Cs2WO3 (P-62c)

Cs2WO3 was built from Cs2TeO3 (P321) by replacing Te by W.

How was it computed?
Structure relaxed by PBEsol in the program VASP. Also run on that structure: G0W0@r2SCAN (VASP). Relaxed separately: the machine-learned potential PET-OMAD-S.

Computing times, on virtual CPUs of a shared AMD EPYC server
Method | k-points | One run
PBEsol (VASP) | 5×5×4 | 3.2 min on 2 CPUs
r2SCAN (VASP) | 5×5×4 | 3 min on 6 CPUs
HSE06 (VASP) | 3×3×2 | 7.2 min on 16 CPUs
HSEsol (VASP) | 3×3×2 | 8.4 min on 16 CPUs
G0W0@r2SCAN (VASP) | 3×3×2 | 46 min on 16 CPUs
evGW@r2SCAN (VASP) | 2×2×2 | 24 min on 16 CPUs
evGW+BSE (VASP) | 4×4×3 | 25 min on 16 CPUs
PET-OMAD-S | n/a | under 1 s on 1 CPU
One run is the wall time to compute the 12-atom cell from scratch, at fixed geometry with those k-points, plus any analysis of its bands, orbitals and charges, which differs between methods. The time of a method with +BSE in its name includes its semilocal bands and screening, but not the run whose gap it borrows.

An atom moved by 0.9 Å as the cell relaxed, so its bonds may not be those that it was built with. The G0W0@r2SCAN k-mesh misses a band edge, which was reached by a step of 0.10 eV along the PBEsol bands. Spin-orbit coupling is left out of the properties listed below, though the crystal holds W.

Where are the atoms?
The crystal is hexagonal, P-62c (No. 190), with a = 6.853 Å, c = 8.242 Å. Its sites are O 6h (0.1364, 0.3712, 1/4); W 2c (1/3, 2/3, 1/4); Cs 2a (0, 0, 0), 2d (2/3, 1/3, 1/4). W has 3 O at 1.79 Å.

What does the calculation predict?
Property | Method and value
Band gap (eV) | PBEsol gives 2.13, G0W0@r2SCAN gives 4.86
Formation energy (eV/atom) | PBEsol gives −1.813
Volume per atom (Å³) | PBEsol gives 27.93, PET-OMAD-S gives 27.70
Mean static permittivity | PBEsol gives 7.1
Bulk modulus (GPa) | PBEsol gives 21
Harmonic-mean electron mass (m_e) | PBEsol gives 1.975

In PBEsol the gap is indirect; the valence edge is mainly W d and W s; the conduction edge is mainly W d and O p. evGW@r2SCAN tends to overestimate gaps. The self-consistent evGW@r2SCAN in the program VASP gives a band gap of 5.45 eV. Excitons were added by the Bethe-Salpeter equation (evGW+BSE, in VASP), on r2SCAN bands moved rigidly to the gap of evGW@r2SCAN. In tests, such excitons' binding energies lay 10 to 90% above those of published calculations. The ions are held still. In a polar crystal their screening weakens the real binding, at times severalfold if it is well under 1 eV. The equation's k-mesh and limited bands can put its refractive index 5% off, or 10% near the absorption edge. Too narrow a borrowed gap puts the excitons too low by as much, and an index too high. In evGW+BSE, the lowest direct exciton's binding energy is 2.56 eV and the mean refractive index at 589 nm is 1.72. The binding energy counts from the smallest direct gap, and that exciton is dark or weak.

What is known of its stability?
At 0 K, PBEsol finds no imaginary vibration at the zone centre, though PET-OMAD-S finds it unstable, with imaginary vibration at the zone centre (down to 35i cm⁻¹).